Trigonal CaMgCu2P2 from first principles

The starting structure is a calculated one, made by putting other elements into a structure from the Materials Project or the Crystallography Open Database and relaxing it with the learned potential PET-OMat.

Method
r2SCAN: meta-GGA DFT (VASP), gave the structure
PBEsol: plane-wave DFT (VASP), relaxed for itself
MACE-MPA-0: machine-learned potential, relaxed for itself
optPBE-vdW: plane-wave DFT (VASP), relaxed for itself

Computing times, on virtual CPUs of a shared AMD EPYC server
Method | k-points | One run
r2SCAN (VASP) | 10×10×5 | not given
PBEsol (VASP) | 10×10×5 | not given
optPBE-vdW (VASP) | 10×10×5 | not given
r2SCAN+D3(BJ) (GPAW) | 10×10×5 | 5.2 min on 4 CPUs
HSE06 (VASP) | 8×8×4 | not given
HSE12s (VASP) | 8×8×4 | not given
MACE-MPA-0 | n/a | under 1 s on 1 CPU
One run is the wall time to compute the 6-atom cell from scratch, at fixed geometry with those k-points, plus any analysis of its bands, orbitals and charges, which differs between methods. HSE06 (VASP) takes its exact exchange from every second k-point along each axis.

The formation energy's elemental references include orthorhombic P. Optical values are for the mean permittivity over polarisations, from direct transitions, broadened by 0.1 eV or more, and lack excitons, local fields and phonons. They have a k-mesh of their own (16×16×8), which can leave them a few per cent off. Free electrons have Gaussian fillings of 0.2 eV here, and an assumed damping of 0.1 eV. In tests on known metals, the reflectance of orange or red light was typically 5 points off, but up to 30 in coloured ones such as copper and gold. In tests on known crystals, the index and extinction at 193 nm were typically 0.1 off, and at times 0.6. optPBE-vdW is a nonlocal van der Waals functional whose exchange was fitted to molecular dimers. The density of states is a broadened average over interpolated bands, and can be 20% or more from the value at the Fermi level itself.

Structure
The crystal is trigonal (P-3m1). Its primitive cell in extended XYZ format, in Å:
6
Lattice="3.9643 0 0 -1.9821 3.4332 0 0 0 7.3473" pbc="T T T"
Mg 0 0 3.674
P 0 2.289 5.409
P 1.982 1.144 1.938
Ca 0 0 0
Cu 0 2.289 2.113
Cu 1.982 1.144 5.235

Stability
At 0 K, MACE-MPA-0 finds no imaginary vibration in a supercell of 24 atoms.

Properties
Formation energy (eV/atom): r2SCAN gives −0.743, PBEsol gives −0.677, MACE-MPA-0 gives −0.643, optPBE-vdW gives −0.679
Volume per atom (Å³): r2SCAN gives 16.67, PBEsol gives 16.32, MACE-MPA-0 gives 16.89, optPBE-vdW gives 17.13
Reflectance at 589 nm (%): r2SCAN gives 42.1, PBEsol gives 47.5
Refractive index at 589 nm: r2SCAN gives 4.37, PBEsol gives 4.43
Extinction coefficient at 193 nm: r2SCAN gives 1.89, PBEsol gives 1.90
Bulk modulus (GPa): MACE-MPA-0 gives 74
Density of states at E_F (states/eV per atom): r2SCAN gives 0.05, PBEsol gives 0.08, optPBE-vdW gives 0.06

It has no band gap in r2SCAN.